Relaxed structures: Sr2Zn3Ga4Si

In Sr2Zn3Ga4Si, every Si atom was replaced by Sn or Pb. Each began in the structure of Sr2Zn3Ga4Si, and the atoms and the lattice relaxed within its symmetry.

Sr2Zn3Ga4Si (P-4m2), relaxed in PBEsol (GPAW):
{"group": "P-4m2", "cell": {"a": 4.3, "c": 10.711}, "sites": [["Ga", "1c", 0.5, 0.5, 0.5], ["Ga", "1d", 0, 0, 0.5], ["Ga", "2g", 0, 0.5, 0.8659], ["Si", "1b", 0.5, 0.5, 0], ["Sr", "2g", 0, 0.5, 0.2473], ["Zn", "1a", 0, 0, 0], ["Zn", "2g", 0, 0.5, 0.6329]]}

Sr2Zn3Ga4Sn (P-4m2), relaxed in PBEsol (GPAW):
{"group": "P-4m2", "cell": {"a": 4.362, "c": 11.008}, "sites": [["Ga", "1c", 0.5, 0.5, 0.5], ["Ga", "1d", 0, 0, 0.5], ["Ga", "2g", 0, 0.5, 0.8513], ["Sn", "1b", 0.5, 0.5, 0], ["Sr", "2g", 0, 0.5, 0.259], ["Zn", "1a", 0, 0, 0], ["Zn", "2g", 0, 0.5, 0.6265]]}

Sr2Zn3Ga4Pb (P-4m2), relaxed in PBEsol (GPAW):
{"group": "P-4m2", "cell": {"a": 4.411, "c": 11.031}, "sites": [["Ga", "1c", 0.5, 0.5, 0.5], ["Ga", "1d", 0, 0, 0.5], ["Ga", "2g", 0, 0.5, 0.8475], ["Pb", "1b", 0.5, 0.5, 0], ["Sr", "2g", 0, 0.5, 0.2626], ["Zn", "1a", 0, 0, 0], ["Zn", "2g", 0, 0.5, 0.6235]]}
